Relaxed structures: RuNiAl6

In RuNiAl6, one Ru atom in 4 was replaced by Mn or Ag. All runs used one cell of 32 atoms, in which the atoms and the lattice relaxed.

RuNiAl6 (P-6m2), relaxed in LAK (VASP):
{"group": "P-6m2", "cell": {"a": 4.223, "c": 7.735}, "sites": [["Al", "1e", "2/3", "1/3", 0], ["Al", "1f", "2/3", "1/3", 0.5], ["Al", "2g", 0, 0, 0.3282], ["Al", "2h", "1/3", "2/3", 0.1715], ["Ni", "1a", 0, 0, 0], ["Ru", "1d", "1/3", "2/3", 0.5]]}

Mn substituting for Ru in RuNiAl6 (P-6m2), 1 in 4, relaxed in LDA (VASP):
{"group": "P-6m2", "cell": {"a": 8.316, "c": 7.627}, "sites": [["Al", "1e", "2/3", "1/3", 0], ["Al", "1f", "2/3", "1/3", 0.5], ["Al", "2g", 0, 0, 0.1768], ["Al", "2h", "1/3", "2/3", 0.3281], ["Al", "3j", 0.1662, 0.3324, 0], ["Al", "3k", 0.1627, 0.3254, 0.5], ["Al", "6n", 0.329, 0.1645, 0.3284], ["Al", "6n", 0.5002, 0.0004, 0.1721], ["Mn", "1b", 0, 0, 0.5], ["Ni", "1c", "1/3", "2/3", 0], ["Ni", "3j", 0.335, 0.1675, 0], ["Ru", "3k", 0.0011, 0.5006, 0.5]]}

Mn substituting for Ru in RuNiAl6 (P-6m2), 1 in 4, relaxed in LAK (VASP):
{"group": "P-6m2", "cell": {"a": 8.406, "c": 7.74}, "sites": [["Al", "1a", 0, 0, 0], ["Al", "1b", 0, 0, 0.5], ["Al", "2h", "1/3", "2/3", 0.1765], ["Al", "2i", "2/3", "1/3", 0.3294], ["Al", "3j", 0.001, 0.5005, 0], ["Al", "3k", 0.0075, 0.5038, 0.5], ["Al", "6n", 0.169, 0.338, 0.3298], ["Al", "6n", 0.3328, 0.1664, 0.1718], ["Mn", "1d", "1/3", "2/3", 0.5], ["Ni", "1e", "2/3", "1/3", 0], ["Ni", "3j", 0.1662, 0.3323, 0], ["Ru", "3k", 0.3342, 0.1671, 0.5]]}

Ag substituting for Ru in RuNiAl6 (P-6m2), 1 in 4, relaxed in LDA (VASP):
{"group": "P-6m2", "cell": {"a": 8.431, "c": 7.593}, "sites": [["Ag", "1d", "1/3", "2/3", 0.5], ["Al", "1a", 0, 0, 0], ["Al", "1b", 0, 0, 0.5], ["Al", "2h", "1/3", "2/3", 0.1689], ["Al", "2i", "2/3", "1/3", 0.3243], ["Al", "3j", 0.5001, 0.0002, 0], ["Al", "3k", 0.5036, 0.0073, 0.5], ["Al", "6n", 0.1606, 0.3212, 0.3223], ["Al", "6n", 0.3353, 0.1676, 0.17], ["Ni", "1e", "2/3", "1/3", 0], ["Ni", "3j", 0.1693, 0.3386, 0], ["Ru", "3k", 0.3311, 0.1656, 0.5]]}

Ag substituting for Ru in RuNiAl6 (P-6m2), 1 in 4, relaxed in LAK (VASP):
{"group": "P-6m2", "cell": {"a": 8.516, "c": 7.718}, "sites": [["Ag", "1d", "1/3", "2/3", 0.5], ["Al", "1a", 0, 0, 0], ["Al", "1b", 0, 0, 0.5], ["Al", "2h", "1/3", "2/3", 0.1679], ["Al", "2i", "2/3", "1/3", 0.3258], ["Al", "3j", 0.5001, 0.0003, 0], ["Al", "3k", 0.5041, 0.0082, 0.5], ["Al", "6n", 0.1607, 0.3214, 0.3239], ["Al", "6n", 0.3347, 0.1674, 0.1698], ["Ni", "1e", "2/3", "1/3", 0], ["Ni", "3j", 0.1683, 0.3366, 0], ["Ru", "3k", 0.3312, 0.1656, 0.5]]}
